Relaxed structures: InBiSe2

A uniaxial stress strained InBiSe2 along [1-100]. Positive strain is tensile. Indices refer to the conventional cell of the ordered crystal (R3m). The atoms and the rest of the lattice relaxed, so that the only stress is the imposed one.

InBiSe2 (R3m), relaxed in r2SCAN+rVV10 (our DFT code):
{"group": "R3m", "cell": {"a": 4.159, "c": 23.414}, "sites": [["Bi", "3a", 0, 0, 0.0002], ["In", "3a", 0, 0, 0.1761], ["Se", "3a", 0, 0, 0.4025], ["Se", "3a", 0, 0, 0.5881]]}

InBiSe2 (R3m), relaxed in rVV10 (our DFT code):
{"group": "R3m", "cell": {"a": 4.256, "c": 23.427}, "sites": [["Bi", "3a", 0, 0, 0.9999], ["In", "3a", 0, 0, 0.8271], ["Se", "3a", 0, 0, 0.4109], ["Se", "3a", 0, 0, 0.5952]]}

InBiSe2 (R3m), relaxed in LDA (CP2K):
{"group": "R3m", "cell": {"a": 4.112, "c": 22.484}, "sites": [["Bi", "3a", 0, 0, 0.9999], ["In", "3a", 0, 0, 0.1713], ["Se", "3a", 0, 0, 0.4084], ["Se", "3a", 0, 0, 0.5872]]}

InBiSe2 (R3m), +0.5% uniaxial strain along [1-100], relaxed in r2SCAN+rVV10 (our DFT code):
{"group": "Cm", "cell": {"a": 7.239, "b": 4.152, "c": 8.16, "beta": 107.26}, "sites": [["Bi", "2a", 0.0002, 0, 0.9993], ["In", "2a", 0.3231, 0.5, 0.4718], ["Se", "2a", 0.0982, 0.5, 0.7925], ["Se", "2a", 0.4116, 0, 0.2357]]}

InBiSe2 (R3m), +0.5% uniaxial strain along [1-100], relaxed in rVV10 (our DFT code):
{"group": "Cm", "cell": {"a": 7.408, "b": 4.248, "c": 8.185, "beta": 107.61}, "sites": [["Bi", "2a", 0.0002, 0, 0.9998], ["In", "2a", 0.3262, 0.5, 0.4808], ["Se", "2a", 0.0962, 0.5, 0.786], ["Se", "2a", 0.4105, 0, 0.2327]]}

InBiSe2 (R3m), +0.5% uniaxial strain along [1-100], relaxed in LDA (CP2K):
{"group": "Cm", "cell": {"a": 7.158, "b": 4.106, "c": 7.858, "beta": 107.73}, "sites": [["Bi", "2a", 0.0003, 0, 0.0004], ["In", "2a", 0.3279, 0.5, 0.4858], ["Se", "2a", 0.0925, 0.5, 0.7748], ["Se", "2a", 0.4125, 0, 0.2383]]}

InBiSe2 (R3m), +1% uniaxial strain along [1-100], relaxed in r2SCAN+rVV10 (our DFT code):
{"group": "Cm", "cell": {"a": 7.275, "b": 4.145, "c": 8.152, "beta": 107.4}, "sites": [["Bi", "2a", 0.0005, 0, 0.9993], ["In", "2a", 0.3226, 0.5, 0.4718], ["Se", "2a", 0.0991, 0.5, 0.7925], ["Se", "2a", 0.411, 0, 0.2356]]}

InBiSe2 (R3m), +1% uniaxial strain along [1-100], relaxed in rVV10 (our DFT code):
{"group": "Cm", "cell": {"a": 7.445, "b": 4.241, "c": 8.18, "beta": 107.83}, "sites": [["Bi", "2a", 0.0006, 0, 0.9998], ["In", "2a", 0.3259, 0.5, 0.4812], ["Se", "2a", 0.0964, 0.5, 0.7858], ["Se", "2a", 0.4102, 0, 0.2325]]}

InBiSe2 (R3m), +1% uniaxial strain along [1-100], relaxed in LDA (CP2K):
{"group": "Cm", "cell": {"a": 7.194, "b": 4.098, "c": 7.856, "beta": 107.93}, "sites": [["Bi", "2a", 0.0006, 0, 0.0004], ["In", "2a", 0.3272, 0.5, 0.4856], ["Se", "2a", 0.093, 0.5, 0.7751], ["Se", "2a", 0.4123, 0, 0.2382]]}

InBiSe2 (R3m), +1.5% uniaxial strain along [1-100], relaxed in r2SCAN+rVV10 (our DFT code):
{"group": "Cm", "cell": {"a": 7.311, "b": 4.138, "c": 8.144, "beta": 107.55}, "sites": [["Bi", "2a", 0.0009, 0, 0.9993], ["In", "2a", 0.322, 0.5, 0.4719], ["Se", "2a", 0.0997, 0.5, 0.7926], ["Se", "2a", 0.4105, 0, 0.2355]]}

InBiSe2 (R3m), +1.5% uniaxial strain along [1-100], relaxed in rVV10 (our DFT code):
{"group": "Cm", "cell": {"a": 7.482, "b": 4.234, "c": 8.176, "beta": 108.01}, "sites": [["Bi", "2a", 0.0009, 0, 0.9998], ["In", "2a", 0.3253, 0.5, 0.4811], ["Se", "2a", 0.0969, 0.5, 0.7859], ["Se", "2a", 0.4099, 0, 0.2325]]}

InBiSe2 (R3m), +1.5% uniaxial strain along [1-100], relaxed in LDA (CP2K):
{"group": "Cm", "cell": {"a": 7.23, "b": 4.092, "c": 7.854, "beta": 108.13}, "sites": [["Bi", "2a", 0.0008, 0, 0.0004], ["In", "2a", 0.3268, 0.5, 0.4855], ["Se", "2a", 0.0935, 0.5, 0.7753], ["Se", "2a", 0.412, 0, 0.2381]]}

InBiSe2 (R3m), +1.5% uniaxial strain along [1-100], other dimensions held, relaxed in r2SCAN+rVV10 (our DFT code):
{"group": "Cm", "cell": {"a": 7.311, "b": 4.158, "c": 8.174, "beta": 107.35}, "sites": [["Bi", "2a", 0.0007, 0, 0.9994], ["In", "2a", 0.3211, 0.5, 0.4697], ["Se", "2a", 0.1006, 0.5, 0.7949], ["Se", "2a", 0.4107, 0, 0.2354]]}

InBiSe2 (R3m), +1.5% uniaxial strain along [1-100], other dimensions held, relaxed in rVV10 (our DFT code):
{"group": "Cm", "cell": {"a": 7.482, "b": 4.256, "c": 8.198, "beta": 107.71}, "sites": [["Bi", "2a", 0.0008, 0, 0.9997], ["In", "2a", 0.3246, 0.5, 0.4793], ["Se", "2a", 0.098, 0.5, 0.7879], ["Se", "2a", 0.4096, 0, 0.2323]]}

InBiSe2 (R3m), +1.5% uniaxial strain along [1-100], other dimensions held, relaxed in LDA (CP2K):
{"group": "Cm", "cell": {"a": 7.23, "b": 4.112, "c": 7.873, "beta": 107.83}, "sites": [["Bi", "2a", 0.0008, 0, 0.0001], ["In", "2a", 0.3261, 0.5, 0.4838], ["Se", "2a", 0.0947, 0.5, 0.7775], ["Se", "2a", 0.4115, 0, 0.2379]]}
